Relaxed structures: ZrNCl

One point defect at a time was put into ZrNCl: N vacancy; Cl vacancy; H interstitial. The perfect cell has 24 atoms. Its lattice was held, and the atoms relaxed.

A neutral N vacancy in ZrNCl (R-3m), 24-atom cell, spin-polarized, relaxed in PBE+D3(BJ) (VASP):
{"group": "R3m", "cell": {"a": 7.203, "c": 27.527}, "sites": [["Cl", "3a", 0, 0, 0.387], ["Cl", "3a", 0, 0, 0.6108], ["Cl", "9b", 0.0153, 0.5077, 0.3888], ["Cl", "9b", 0.1686, 0.3372, 0.9469], ["N", "3a", 0, 0, 0.1974], ["N", "9b", 0.1685, 0.337, 0.1347], ["N", "9b", 0.1715, 0.343, 0.5301], ["Zr", "3a", 0, 0, 0.1197], ["Zr", "3a", 0, 0, 0.8847], ["Zr", "9b", 0.0001, 0.5, 0.1197], ["Zr", "9b", 0.001, 0.5005, 0.8793]]}

A neutral Cl vacancy in ZrNCl (R-3m), 24-atom cell, relaxed in PBE+D3(BJ) (VASP):
{"group": "R3m", "cell": {"a": 7.203, "c": 27.527}, "sites": [["Cl", "3a", 0, 0, 0.3872], ["Cl", "9b", 0.0053, 0.5027, 0.3867], ["Cl", "9b", 0.1692, 0.3384, 0.9466], ["N", "3a", 0, 0, 0.1953], ["N", "3a", 0, 0, 0.8046], ["N", "9b", 0.0089, 0.5044, 0.201], ["N", "9b", 0.1676, 0.3353, 0.1342], ["Zr", "3a", 0, 0, 0.1173], ["Zr", "3a", 0, 0, 0.8821], ["Zr", "9b", 0.0089, 0.5044, 0.8782], ["Zr", "9b", 0.1674, 0.3348, 0.4535]]}

A neutral H interstitial in ZrNCl (R-3m), 24-atom cell, relaxed in PBE+D3(BJ) (VASP):
{"group": "R3m", "cell": {"a": 7.203, "c": 27.527}, "sites": [["Cl", "3a", 0, 0, 0.3858], ["Cl", "3a", 0, 0, 0.6114], ["Cl", "9b", 0.0021, 0.5011, 0.6118], ["Cl", "9b", 0.1674, 0.3348, 0.7181], ["H", "3a", 0, 0, 0.239], ["N", "3a", 0, 0, 0.201], ["N", "3a", 0, 0, 0.7996], ["N", "9b", 0.0063, 0.5032, 0.8004], ["N", "9b", 0.1676, 0.3352, 0.5294], ["Zr", "3a", 0, 0, 0.1165], ["Zr", "3a", 0, 0, 0.8784], ["Zr", "9b", 0.0002, 0.5001, 0.1175], ["Zr", "9b", 0.1739, 0.3477, 0.2115]]}
